Relaxed structures: Ti3Co3GeSi2

In Ti3Co3GeSi2, every Ge atom was replaced by Sn or Pb. Each began in the structure of Ti3Co3GeSi2, and the atoms and the lattice relaxed within its symmetry.

Ti3Co3GeSi2 (P-62m), relaxed in optB86b-vdW (VASP):
{"group": "P-62m", "cell": {"a": 6.011, "c": 3.765}, "sites": [["Co", "3f", 0, 0.7514, 0], ["Ge", "1b", 0, 0, 0.5], ["Si", "2c", "1/3", "2/3", 0], ["Ti", "3g", 0, 0.4429, 0.5]]}

Ti3Co3SnSi2 (P-62m), relaxed in PBEsol (GPAW):
{"group": "P-62m", "cell": {"a": 6.045, "c": 3.908}, "sites": [["Co", "3f", 0, 0.7396, 0], ["Si", "2c", "1/3", "2/3", 0], ["Sn", "1b", 0, 0, 0.5], ["Ti", "3g", 0, 0.4692, 0.5]]}

Ti3Co3SnSi2 (P-62m), relaxed in optB86b-vdW (VASP):
{"group": "P-62m", "cell": {"a": 6.081, "c": 3.922}, "sites": [["Co", "3f", 0, 0.7378, 0], ["Si", "2c", "1/3", "2/3", 0], ["Sn", "1b", 0, 0, 0.5], ["Ti", "3g", 0, 0.4702, 0.5]]}

Ti3Co3PbSi2 (P-62m), relaxed in PBEsol (GPAW):
{"group": "P-62m", "cell": {"a": 6.118, "c": 3.912}, "sites": [["Co", "3f", 0, 0.7307, 0], ["Pb", "1b", 0, 0, 0.5], ["Si", "2c", "1/3", "2/3", 0], ["Ti", "3g", 0, 0.4704, 0.5]]}

Ti3Co3PbSi2 (P-62m), relaxed in optB86b-vdW (VASP):
{"group": "P-62m", "cell": {"a": 6.16, "c": 3.918}, "sites": [["Co", "3f", 0, 0.7287, 0], ["Pb", "1b", 0, 0, 0.5], ["Si", "2c", "1/3", "2/3", 0], ["Ti", "3g", 0, 0.4706, 0.5]]}

Ti3Co3SnSi2 (P-62m), held on the lattice of Ti3Co3GeSi2, relaxed in r2SCAN (VASP):
{"group": "P-62m", "cell": {"a": 5.999, "c": 3.757}, "sites": [["Co", "3f", 0, 0.7363, 0], ["Si", "2c", "1/3", "2/3", 0], ["Sn", "1b", 0, 0, 0.5], ["Ti", "3g", 0, 0.4616, 0.5]]}

Ti3Co3SnSi2 (P-62m), held on the lattice of Ti3Co3GeSi2, relaxed in PBEsol (GPAW):
{"group": "P-62m", "cell": {"a": 5.982, "c": 3.74}, "sites": [["Co", "3f", 0, 0.738, 0], ["Si", "2c", "1/3", "2/3", 0], ["Sn", "1b", 0, 0, 0.5], ["Ti", "3g", 0, 0.4603, 0.5]]}

Ti3Co3SnSi2 (P-62m), held on the lattice of Ti3Co3GeSi2, relaxed in optB86b-vdW (VASP):
{"group": "P-62m", "cell": {"a": 6.012, "c": 3.765}, "sites": [["Co", "3f", 0, 0.7368, 0], ["Si", "2c", "1/3", "2/3", 0], ["Sn", "1b", 0, 0, 0.5], ["Ti", "3g", 0, 0.4621, 0.5]]}
